Relaxed structures: Sn7Ge9

One point defect at a time was put into Sn7Ge9: Ge vacancy (site 3 of 9); Sn vacancy (site 4 of 7). The perfect cell has 48 atoms. Its lattice was held, and the atoms relaxed.

Sn7Ge9 (Cm), relaxed in r2SCAN:
{"group": "Cm", "cell": {"a": 7.442, "b": 4.297, "c": 28.269, "beta": 95.03}, "sites": [["Ge", "2a", 0.1253, 0, 0.3763], ["Ge", "2a", 0.2158, 0.5, 0.1474], ["Ge", "2a", 0.2183, 0, 0.6551], ["Ge", "2a", 0.2475, 0, 0.7426], ["Ge", "2a", 0.3448, 0, 0.0339], ["Ge", "2a", 0.3473, 0.5, 0.5417], ["Ge", "2a", 0.3738, 0, 0.1214], ["Ge", "2a", 0.3764, 0.5, 0.6292], ["Ge", "2a", 0.4694, 0.5, 0.9078], ["Sn", "2a", 0.0008, 0, 0.002], ["Sn", "2a", 0.0032, 0.5, 0.5096], ["Sn", "2a", 0.0915, 0.5, 0.7747], ["Sn", "2a", 0.0942, 0, 0.2827], ["Sn", "2a", 0.1253, 0.5, 0.8757], ["Sn", "2a", 0.247, 0.5, 0.2413], ["Sn", "2a", 0.4694, 0, 0.4086]]}

Sn7Ge9 (Cm), relaxed in PBEsol:
{"group": "Cm", "cell": {"a": 7.417, "b": 4.282, "c": 28.277, "beta": 95.02}, "sites": [["Ge", "2a", 0.1255, 0, 0.3766], ["Ge", "2a", 0.2156, 0.5, 0.1468], ["Ge", "2a", 0.2184, 0, 0.6551], ["Ge", "2a", 0.2475, 0, 0.7427], ["Ge", "2a", 0.3447, 0, 0.0338], ["Ge", "2a", 0.3473, 0.5, 0.5419], ["Ge", "2a", 0.3738, 0, 0.1212], ["Ge", "2a", 0.3765, 0.5, 0.6295], ["Ge", "2a", 0.4693, 0.5, 0.9076], ["Sn", "2a", 0.0006, 0, 0.0016], ["Sn", "2a", 0.0033, 0.5, 0.5098], ["Sn", "2a", 0.0916, 0.5, 0.7748], ["Sn", "2a", 0.0944, 0, 0.2833], ["Sn", "2a", 0.1252, 0.5, 0.8754], ["Sn", "2a", 0.2468, 0.5, 0.2406], ["Sn", "2a", 0.4697, 0, 0.4092]]}

A neutral Sn vacancy (site 4 of 7) in Sn7Ge9 (Cm), 48-atom cell, relaxed in r2SCAN:
47
Lattice="6.4451 3.7211 0 -6.4451 3.7211 0 -2.1484 1.2404 28.1597" pbc="T T T"
Sn -6.447 3.722 0.073
Sn -2.153 3.721 0.073
Sn 2.146 3.725 0.073
Ge -4.3 2.483 1.002
Ge -0.003 2.482 0.99
Ge -2.151 6.203 0.99
Ge -4.301 2.483 3.491
Ge -0.004 2.483 3.473
Ge -2.152 6.204 3.473
Ge -2.143 1.237 4.233
Ge -4.3 4.976 4.234
Ge -0.015 4.957 4.234
Sn -2.178 1.257 6.903
Sn -4.3 4.939 6.903
Sn 0.017 4.976 6.903
Sn -6.451 3.725 8.198
Sn -2.154 3.723 8.208
Sn 2.143 3.725 8.208
Ge -6.068 3.504 10.841
Ge -2.522 3.514 10.855
Ge 2.141 4.148 10.855
Sn -0.004 2.475 11.36
Sn -2.145 6.209 11.36
Sn -4.288 2.475 14.073
Sn 0.004 2.477 14.213
Sn -2.144 6.2 14.213
Ge -2.155 1.244 15.115
Ge -4.292 4.943 15.108
Ge 0.018 4.967 15.108
Ge -2.167 1.251 17.598
Ge -4.292 4.932 17.594
Ge 0.028 4.973 17.594
Ge -6.444 3.721 18.346
Ge -2.139 3.721 18.345
Ge 2.153 3.713 18.345
Ge -6.446 3.721 20.832
Ge -2.14 3.723 20.831
Ge 2.151 3.713 20.831
Sn -4.292 2.478 21.755
Sn 0.003 2.479 21.767
Sn -2.145 6.2 21.767
Sn -4.296 2.481 24.627
Sn 0 2.481 24.635
Sn -2.149 6.202 24.635
Ge -2.149 1.241 25.56
Ge -4.298 4.96 25.56
Ge 0.001 4.963 25.56

A neutral Sn vacancy (site 4 of 7) in Sn7Ge9 (Cm), 48-atom cell, relaxed in PBEsol:
47
Lattice="6.423 3.7083 0 -6.423 3.7083 0 -2.141 1.2361 28.1685" pbc="T T T"
Sn -6.422 3.708 0.074
Sn -2.145 3.706 0.075
Sn 2.141 3.712 0.075
Ge -4.283 2.473 1.027
Ge 0 2.473 1.011
Ge -2.142 6.18 1.011
Ge -4.281 2.472 3.525
Ge 0 2.472 3.502
Ge -2.141 6.181 3.502
Ge -2.129 1.229 4.268
Ge -0.011 4.938 4.267
Ge -4.282 4.958 4.267
Sn -2.165 1.25 6.945
Sn -4.279 4.913 6.944
Sn 0.028 4.958 6.944
Sn -6.427 3.71 8.298
Sn -2.134 3.71 8.3
Sn 2.143 3.701 8.3
Ge -5.922 3.419 10.948
Ge -2.635 3.423 10.951
Ge 2.141 4.279 10.951
Sn 0 2.469 11.329
Sn -2.138 6.182 11.329
Sn -4.282 2.472 13.825
Sn -0.002 2.474 14.196
Sn -2.143 6.181 14.196
Ge -2.202 1.271 15.069
Ge -4.284 4.875 15.068
Ge 0.059 4.981 15.068
Ge -2.164 1.249 17.558
Ge -4.283 4.92 17.558
Ge 0.021 4.958 17.558
Ge -6.431 3.713 18.314
Ge -2.134 3.713 18.314
Ge 2.14 3.7 18.314
Ge -6.429 3.712 20.808
Ge -2.135 3.712 20.807
Ge 2.141 3.701 20.807
Sn -4.282 2.472 21.742
Sn 0 2.472 21.759
Sn -2.141 6.18 21.759
Sn -4.282 2.472 24.614
Sn -0.001 2.473 24.626
Sn -2.142 6.18 24.626
Ge -2.142 1.237 25.568
Ge -4.283 4.942 25.568
Ge 0.002 4.947 25.568
